Relaxed structures: MgSiO3

Shear strain was applied to MgSiO3 between [001] and [010]. The strain is the decrease of the right angle between them, in hundredths of a radian. Only the atoms relaxed in the strained cells.

MgSiO3 (C2/c), relaxed in HSE06 (VASP):
{"group": "C2/c", "cell": {"a": 9.413, "b": 8.84, "c": 5.001, "beta": 102.83}, "sites": [["Mg", "4e", 0, 0.0965, 0.75], ["Mg", "4e", 0, 0.2693, 0.25], ["O", "8f", 0.1206, 0.2659, 0.6318], ["O", "8f", 0.1216, 0.0916, 0.1413], ["O", "8f", 0.148, 0.4431, 0.0746], ["Si", "8f", 0.2021, 0.4098, 0.7833]]}

MgSiO3 (C2/c), +1.8% shear strain between [001] and [010], relaxed in HSE06 (VASP):
{"group": "P-1", "cell": {"a": 5.002, "b": 6.445, "c": 6.47, "alpha": 86.41, "beta": 79.98, "gamma": 81.37}, "sites": [["Mg", "2i", 0.2494, 0.7284, 0.2665], ["Mg", "2i", 0.2499, 0.0959, 0.9028], ["O", "2i", 0.0754, 0.408, 0.2958], ["O", "2i", 0.1295, 0.1446, 0.6145], ["O", "2i", 0.1409, 0.7862, 0.9698], ["O", "2i", 0.3584, 0.0296, 0.2126], ["O", "2i", 0.3662, 0.3876, 0.8541], ["O", "2i", 0.4268, 0.7055, 0.5905], ["Si", "2i", 0.2157, 0.6118, 0.7914], ["Si", "2i", 0.2819, 0.2068, 0.3881]]}

MgSiO3 (C2/c), +1.8% shear strain between [001] and [010], relaxed in PBEsol (VASP):
{"group": "P-1", "cell": {"a": 5.001, "b": 6.431, "c": 6.456, "alpha": 86.45, "beta": 80.47, "gamma": 81.87}, "sites": [["Mg", "2i", 0.2497, 0.7256, 0.2705], ["Mg", "2i", 0.2498, 0.0949, 0.9042], ["O", "2i", 0.0825, 0.4124, 0.2955], ["O", "2i", 0.1291, 0.1432, 0.6157], ["O", "2i", 0.1399, 0.7868, 0.9703], ["O", "2i", 0.3597, 0.0294, 0.2118], ["O", "2i", 0.3667, 0.3868, 0.8551], ["O", "2i", 0.4195, 0.7061, 0.5856], ["Si", "2i", 0.2122, 0.6107, 0.7916], ["Si", "2i", 0.2854, 0.2066, 0.3894]]}

MgSiO3 (C2/c), +1.8% shear strain between [001] and [010], relaxed in r2SCAN (VASP):
{"group": "P-1", "cell": {"a": 4.987, "b": 6.416, "c": 6.441, "alpha": 86.38, "beta": 80.38, "gamma": 81.78}, "sites": [["Mg", "2i", 0.2496, 0.7269, 0.269], ["Mg", "2i", 0.2498, 0.095, 0.9041], ["O", "2i", 0.0812, 0.4114, 0.2955], ["O", "2i", 0.1297, 0.1438, 0.6151], ["O", "2i", 0.1399, 0.7862, 0.9696], ["O", "2i", 0.3596, 0.0301, 0.2125], ["O", "2i", 0.3663, 0.3872, 0.8548], ["O", "2i", 0.4207, 0.706, 0.5868], ["Si", "2i", 0.2127, 0.6108, 0.7912], ["Si", "2i", 0.2849, 0.207, 0.3893]]}

MgSiO3 (C2/c), +3.6% shear strain between [001] and [010], relaxed in HSE06 (VASP):
{"group": "P-1", "cell": {"a": 5.003, "b": 6.433, "c": 6.483, "alpha": 86.41, "beta": 79.28, "gamma": 82.07}, "sites": [["Mg", "2i", 0.2488, 0.726, 0.2639], ["Mg", "2i", 0.2498, 0.0953, 0.9019], ["O", "2i", 0.0762, 0.4073, 0.2963], ["O", "2i", 0.1271, 0.1441, 0.6155], ["O", "2i", 0.1404, 0.7856, 0.9694], ["O", "2i", 0.3581, 0.0293, 0.2119], ["O", "2i", 0.3643, 0.3887, 0.8536], ["O", "2i", 0.4281, 0.7062, 0.5899], ["Si", "2i", 0.2146, 0.6117, 0.7905], ["Si", "2i", 0.2805, 0.2059, 0.3879]]}

MgSiO3 (C2/c), +3.6% shear strain between [001] and [010], relaxed in PBEsol (VASP):
{"group": "P-1", "cell": {"a": 5.001, "b": 6.419, "c": 6.468, "alpha": 86.45, "beta": 79.78, "gamma": 82.57}, "sites": [["Mg", "2i", 0.2493, 0.7238, 0.2684], ["Mg", "2i", 0.2497, 0.0945, 0.9037], ["O", "2i", 0.0832, 0.4113, 0.2963], ["O", "2i", 0.1269, 0.1424, 0.6169], ["O", "2i", 0.1396, 0.7862, 0.9702], ["O", "2i", 0.3596, 0.0293, 0.211], ["O", "2i", 0.3649, 0.388, 0.8543], ["O", "2i", 0.4207, 0.707, 0.5847], ["Si", "2i", 0.2112, 0.6108, 0.7907], ["Si", "2i", 0.284, 0.2056, 0.3894]]}

MgSiO3 (C2/c), +3.6% shear strain between [001] and [010], relaxed in r2SCAN (VASP):
{"group": "P-1", "cell": {"a": 4.988, "b": 6.405, "c": 6.453, "alpha": 86.38, "beta": 79.69, "gamma": 82.48}, "sites": [["Mg", "2i", 0.2493, 0.725, 0.2668], ["Mg", "2i", 0.2497, 0.0946, 0.9035], ["O", "2i", 0.082, 0.4104, 0.2962], ["O", "2i", 0.1274, 0.143, 0.6163], ["O", "2i", 0.1395, 0.7856, 0.9694], ["O", "2i", 0.3596, 0.0299, 0.2118], ["O", "2i", 0.3644, 0.3884, 0.854], ["O", "2i", 0.4219, 0.7068, 0.586], ["Si", "2i", 0.2116, 0.6108, 0.7904], ["Si", "2i", 0.2836, 0.206, 0.3892]]}

MgSiO3 (C2/c), +5.4% shear strain between [001] and [010], relaxed in HSE06 (VASP):
{"group": "P-1", "cell": {"a": 5.004, "b": 6.421, "c": 6.496, "alpha": 86.43, "beta": 78.59, "gamma": 82.77}, "sites": [["Mg", "2i", 0.2482, 0.7237, 0.2611], ["Mg", "2i", 0.2497, 0.0949, 0.901], ["O", "2i", 0.0769, 0.4065, 0.2969], ["O", "2i", 0.1247, 0.1433, 0.6166], ["O", "2i", 0.1399, 0.7851, 0.9691], ["O", "2i", 0.3581, 0.029, 0.2112], ["O", "2i", 0.3625, 0.3898, 0.8529], ["O", "2i", 0.4296, 0.707, 0.5891], ["Si", "2i", 0.2136, 0.6117, 0.7896], ["Si", "2i", 0.279, 0.2048, 0.3878]]}

MgSiO3 (C2/c), +5.4% shear strain between [001] and [010], relaxed in PBEsol (VASP):
{"group": "P-1", "cell": {"a": 5.002, "b": 6.408, "c": 6.481, "alpha": 86.47, "beta": 79.08, "gamma": 83.27}, "sites": [["Mg", "2i", 0.2489, 0.722, 0.2662], ["Mg", "2i", 0.2495, 0.0942, 0.903], ["O", "2i", 0.0837, 0.4102, 0.297], ["O", "2i", 0.1246, 0.1415, 0.6181], ["O", "2i", 0.1392, 0.7855, 0.9701], ["O", "2i", 0.3596, 0.0291, 0.2102], ["O", "2i", 0.3632, 0.3893, 0.8536], ["O", "2i", 0.422, 0.7079, 0.5838], ["Si", "2i", 0.2102, 0.6108, 0.7899], ["Si", "2i", 0.2826, 0.2046, 0.3894]]}

MgSiO3 (C2/c), +5.4% shear strain between [001] and [010], relaxed in r2SCAN (VASP):
{"group": "P-1", "cell": {"a": 4.989, "b": 6.393, "c": 6.466, "alpha": 86.39, "beta": 78.99, "gamma": 83.17}, "sites": [["Mg", "2i", 0.2489, 0.7232, 0.2645], ["Mg", "2i", 0.2495, 0.0943, 0.9028], ["O", "2i", 0.0826, 0.4095, 0.2968], ["O", "2i", 0.1251, 0.1422, 0.6174], ["O", "2i", 0.1391, 0.7851, 0.9692], ["O", "2i", 0.3595, 0.0297, 0.211], ["O", "2i", 0.3627, 0.3896, 0.8533], ["O", "2i", 0.4233, 0.7076, 0.5852], ["Si", "2i", 0.2107, 0.6109, 0.7896], ["Si", "2i", 0.2822, 0.2051, 0.3892]]}
